Relaxed structures: MoNi8

One point defect at a time was put into MoNi8: Ni vacancy (next to 2 Mo and 10 Ni); Mo-on-Ni antisite (next to 2 Mo and 10 Ni); H interstitial. The perfect cell has 27 atoms. Its lattice was held, and the atoms relaxed.

MoNi8 (I4/mmm), relaxed in r2SCAN:
{"group": "I4/mmm", "cell": {"a": 7.455, "c": 3.533}, "sites": [["Mo", "2a", 0, 0, 0], ["Ni", "8h", 0.1673, 0.1673, 0.5], ["Ni", "8i", 0, 0.3342, 0]]}

A neutral Ni vacancy (next to 2 Mo and 10 Ni) in MoNi8 (I4/mmm), 27-atom cell, relaxed in r2SCAN:
{"group": "Fmm2", "cell": {"a": 10.543, "b": 10.598, "c": 10.543}, "sites": [["Mo", "4a", 0, 0, 0.0011], ["Mo", "8c", 0, 0.1647, 0.4969], ["Ni", "4a", 0, 0, 0.6665], ["Ni", "8c", 0, 0.1666, 0.1678], ["Ni", "8c", 0, 0.167, 0.8324], ["Ni", "8d", 0.1649, 0, 0.1692], ["Ni", "8d", 0.1661, 0, 0.4994], ["Ni", "8d", 0.1681, 0, 0.8328], ["Ni", "16e", 0.1651, 0.1648, 0.3335], ["Ni", "16e", 0.1674, 0.1667, 0.9998], ["Ni", "16e", 0.1674, 0.1665, 0.6674]]}

A neutral Ni vacancy (next to 2 Mo and 10 Ni) in MoNi8 (I4/mmm), 27-atom cell, relaxed in PBEsol:
{"group": "Fmm2", "cell": {"a": 10.515, "b": 10.571, "c": 10.515}, "sites": [["Mo", "4a", 0, 0, 0.999], ["Mo", "8c", 0, 0.1647, 0.5029], ["Ni", "4a", 0, 0, 0.3336], ["Ni", "8c", 0, 0.1666, 0.8323], ["Ni", "8c", 0, 0.167, 0.1675], ["Ni", "8d", 0.1648, 0, 0.8307], ["Ni", "8d", 0.1661, 0, 0.5006], ["Ni", "8d", 0.168, 0, 0.1671], ["Ni", "16e", 0.1651, 0.1649, 0.6665], ["Ni", "16e", 0.1673, 0.1667, 0.0002], ["Ni", "16e", 0.1674, 0.1665, 0.3327]]}

A neutral Mo-on-Ni antisite (next to 2 Mo and 10 Ni) in MoNi8 (I4/mmm), 27-atom cell, relaxed in r2SCAN:
{"group": "Fmm2", "cell": {"a": 10.543, "b": 10.598, "c": 10.543}, "sites": [["Mo", "4a", 0, 0, 0.325], ["Mo", "4a", 0, 0, 0.9979], ["Mo", "8c", 0, 0.1701, 0.5043], ["Ni", "4a", 0, 0, 0.6675], ["Ni", "8c", 0, 0.1665, 0.1671], ["Ni", "8c", 0, 0.1678, 0.8332], ["Ni", "8d", 0.1664, 0, 0.5015], ["Ni", "8d", 0.1669, 0, 0.8331], ["Ni", "8d", 0.1702, 0, 0.1652], ["Ni", "16e", 0.1683, 0.1666, 0.6675], ["Ni", "16e", 0.1684, 0.1673, 0.3333], ["Ni", "16e", 0.1684, 0.1658, 0.9994]]}

A neutral Mo-on-Ni antisite (next to 2 Mo and 10 Ni) in MoNi8 (I4/mmm), 27-atom cell, relaxed in PBEsol:
{"group": "Fmm2", "cell": {"a": 10.515, "b": 10.571, "c": 10.515}, "sites": [["Mo", "4a", 0, 0, 0.0019], ["Mo", "4a", 0, 0, 0.6752], ["Mo", "8c", 0, 0.1702, 0.4958], ["Ni", "4a", 0, 0, 0.3327], ["Ni", "8c", 0, 0.1665, 0.8329], ["Ni", "8c", 0, 0.1677, 0.1667], ["Ni", "8d", 0.166, 0, 0.4988], ["Ni", "8d", 0.1668, 0, 0.1668], ["Ni", "8d", 0.1702, 0, 0.8349], ["Ni", "16e", 0.1682, 0.1672, 0.6666], ["Ni", "16e", 0.1682, 0.1666, 0.3325], ["Ni", "16e", 0.1683, 0.1658, 0.0005]]}

A neutral H interstitial in MoNi8 (I4/mmm), 27-atom cell, relaxed in r2SCAN:
{"group": "Imm2", "cell": {"a": 7.455, "b": 10.598, "c": 7.455}, "sites": [["H", "2a", 0, 0, 0.6769], ["Mo", "2b", 0, 0.5, 0.012], ["Mo", "4d", 0, 0.1682, 0.0146], ["Ni", "2b", 0, 0.5, 0.3466], ["Ni", "2b", 0, 0.5, 0.6778], ["Ni", "4c", 0.167, 0, 0.1788], ["Ni", "4c", 0.1677, 0, 0.5077], ["Ni", "4c", 0.1695, 0, 0.8479], ["Ni", "4d", 0, 0.1675, 0.3453], ["Ni", "4d", 0, 0.169, 0.678], ["Ni", "8e", 0.166, 0.3333, 0.512], ["Ni", "8e", 0.1668, 0.3335, 0.1792], ["Ni", "8e", 0.1673, 0.3331, 0.8444]]}

A neutral H interstitial in MoNi8 (I4/mmm), 27-atom cell, relaxed in PBEsol:
{"group": "Imm2", "cell": {"a": 7.435, "b": 10.571, "c": 7.435}, "sites": [["H", "2b", 0, 0.5, 0.3228], ["Mo", "2a", 0, 0, 0.9879], ["Mo", "4d", 0, 0.3318, 0.9856], ["Ni", "2a", 0, 0, 0.322], ["Ni", "2a", 0, 0, 0.6535], ["Ni", "4c", 0.1668, 0.5, 0.8213], ["Ni", "4c", 0.1679, 0.5, 0.4924], ["Ni", "4c", 0.1696, 0.5, 0.152], ["Ni", "4d", 0, 0.3308, 0.322], ["Ni", "4d", 0, 0.3326, 0.6548], ["Ni", "8e", 0.1661, 0.1667, 0.488], ["Ni", "8e", 0.1667, 0.1665, 0.8209], ["Ni", "8e", 0.1673, 0.1669, 0.1554]]}
